Relaxed structures: SnGe4Se2Te3

In SnGe4Se2Te3, one Se atom in 6 (site 2 of 2) was replaced by P, As or Bi. All runs used one cell of 30 atoms, in which the atoms and the lattice relaxed.

P substituting for Se (site 2 of 2) in SnGe4Se2Te3 (Cm), 1 in 6, relaxed in PBEsol (GPAW):
30
Lattice="3.6185 -6.1345 -0.078 -3.6185 -6.1345 0.078 2.0179 0 -16.7657" pbc="T T T"
Ge 2.062 -8.185 -16.471
Ge 2.062 -4.084 -16.471
Ge -1.512 -6.134 -16.349
Te 3.47 -6.134 -14.828
Te -0.149 -8.196 -14.739
Te -0.149 -4.073 -14.739
Ge 0.92 -10.342 -12.968
Ge 0.697 -6.134 -12.973
Ge 0.92 -1.927 -12.968
Se 2.38 -8.182 -11.603
P -1.353 -6.134 -11.562
Se 2.38 -4.087 -11.603
Ge 3.374 -6.134 -10.153
Ge -0.392 -8.033 -10.133
Ge -0.392 -4.236 -10.133
Se 1.22 -10.254 -8.579
Se 1.216 -6.134 -8.595
Se 1.22 -2.015 -8.579
Ge 2.256 -8.182 -7.135
Ge -1.351 -6.134 -7.053
Ge 2.256 -4.087 -7.135
Te 0.072 -8.189 -5.36
Te 3.679 -6.134 -5.445
Te 0.072 -4.08 -5.36
Sn 1.216 -10.221 -3.409
Sn 1.217 -6.134 -3.421
Sn 1.216 -2.048 -3.409
Te 2.584 -8.17 -1.488
Te 2.584 -4.099 -1.488
Te -1.033 -6.134 -1.417

As substituting for Se (site 2 of 2) in SnGe4Se2Te3 (Cm), 1 in 6, relaxed in PBEsol (GPAW):
30
Lattice="3.6301 -6.1468 -0.0759 -3.6301 -6.1468 0.0759 2.0143 0 -16.805" pbc="T T T"
Ge 2.053 -8.204 -16.529
Ge 2.053 -4.09 -16.529
Ge -1.536 -6.147 -16.417
Te 3.473 -6.147 -14.883
Te -0.159 -8.203 -14.799
Te -0.159 -4.091 -14.799
Ge 0.762 -6.147 -13.056
Ge 0.881 -10.329 -13.036
Ge 0.881 -1.965 -13.036
Se 2.378 -8.187 -11.629
As -1.348 -6.147 -11.578
Se 2.378 -4.107 -11.629
Ge 3.36 -6.147 -10.163
Ge -0.374 -8.121 -10.102
Ge -0.374 -4.173 -10.102
Se 1.223 -10.26 -8.574
Se 1.213 -6.147 -8.593
Se 1.223 -2.034 -8.574
Ge 2.253 -8.189 -7.131
Ge -1.359 -6.147 -7.063
Ge 2.253 -4.105 -7.131
Te 0.065 -8.2 -5.363
Te 3.694 -6.147 -5.446
Te 0.065 -4.093 -5.363
Sn 1.211 -10.242 -3.418
Sn 1.215 -6.147 -3.434
Sn 1.211 -2.052 -3.418
Te 2.591 -8.188 -1.498
Te 2.591 -4.105 -1.498
Te -1.039 -6.147 -1.428

Bi substituting for Se (site 2 of 2) in SnGe4Se2Te3 (Cm), 1 in 6, relaxed in PBEsol (GPAW):
30
Lattice="3.6888 -6.1696 -0.0592 -3.6888 -6.1696 0.0592 1.9672 0 -16.8765" pbc="T T T"
Ge 1.978 -8.233 -16.676
Ge 1.978 -4.106 -16.676
Ge -1.651 -6.17 -16.558
Te 3.482 -6.17 -14.967
Te -0.235 -8.218 -14.938
Te -0.235 -4.121 -14.938
Ge 0.821 -6.17 -13.308
Ge 0.739 -10.31 -13.178
Ge 0.739 -2.029 -13.178
Se 2.355 -8.182 -11.653
Se 2.355 -4.157 -11.653
Bi -1.389 -6.17 -11.597
Ge 3.269 -6.17 -10.184
Ge -0.396 -8.356 -10.046
Ge -0.396 -3.983 -10.046
Se 1.248 -10.256 -8.522
Se 1.182 -6.17 -8.54
Se 1.248 -2.083 -8.522
Ge 2.236 -8.182 -7.111
Ge -1.395 -6.17 -7.087
Ge 2.236 -4.157 -7.111
Te 3.77 -6.17 -5.399
Te 0.05 -8.219 -5.347
Te 0.05 -4.12 -5.347
Sn 1.219 -6.17 -3.474
Sn 1.204 -10.273 -3.442
Sn 1.204 -2.067 -3.442
Te -1.051 -6.17 -1.46
Te -1.047 -10.288 -1.438
Te -1.047 -2.051 -1.438
